ZnRhSi2 (Pmmn)

ZnRhSi2 was derived from MgRhSi2 (P21/m) by replacing Mg by Zn.

How was it computed?
We optimised the atoms and lattice with plane-wave PBEsol in our DFT code, keeping the symmetry. For comparison we relaxed it with the machine-learned potential PET-OMat-S.

Computing times, on virtual CPUs of a shared AMD EPYC server
Method | k-points | One run
PBEsol (our DFT code) | 10×11×4 | 57 s on 1 CPU
r2SCAN (VASP) | 10×11×4 | not given
HSEsol (our DFT code) | 8×9×3 | 1.7 min on 2 CPUs
HSE06 (our DFT code) | 8×9×3 | 98 s on 2 CPUs
PET-OMat-S | n/a | under 1 s on 1 CPU
One run is the wall time to compute the 8-atom cell from scratch, at fixed geometry with those k-points, plus any analysis of its bands, orbitals and charges, which differs between methods.

A machine-learned potential finds that this structure, once disturbed, distorts and gains at least 17 meV per atom. The relaxed crystal lies within 0.1 Å of the higher symmetry P4/nmm. In a test of crystals so near a higher symmetry, about one in twenty had stopped over 1 meV per atom short of its minimum. The density of states is a broadened average over interpolated bands, and can be 20% or more from the value at the Fermi level itself.

Where are the atoms?
{"space_group": "Pmmn (No. 59, origin choice 1)", "abc_angstrom": [3.527, 3.556, 9.141], "angles": [90, 90, 90], "sites": [["Zn", "2b", 0, 0.5, 0.2215], ["Si", "2b", 0.5, 0, 0.0539], ["Si", "2a", 0, 0, 0.5009], ["Rh", "2b", 0.5, 0, 0.3252]]}

What is known of its stability?
At 0 K, PBEsol finds no imaginary vibration at the zone centre, though PET-OMat-S finds it unstable, with imaginary vibration in a supercell of 32 atoms (down to 89i cm⁻¹).

What does the calculation predict?
Formation energy (eV/atom): PBEsol gives −0.357, PET-OMat-S gives −0.289
Volume per atom (Å³): PBEsol gives 14.33, PET-OMat-S gives 14.79
Bulk modulus (GPa): PBEsol gives 143, PET-OMat-S gives 126
Density of states at E_F (states/eV per atom): PBEsol gives 0.30
Shear modulus (GPa): PBEsol gives 40, PET-OMat-S gives 23
Debye temperature from elasticity (K): PBEsol gives 345, PET-OMat-S gives 265
Highest phonon at Γ (cm⁻¹): PBEsol gives 459, PET-OMat-S gives 428

It has no band gap in PBEsol, and the states at the Fermi level are mainly Si p and Rh d. It has none in HSEsol or HSE06 either.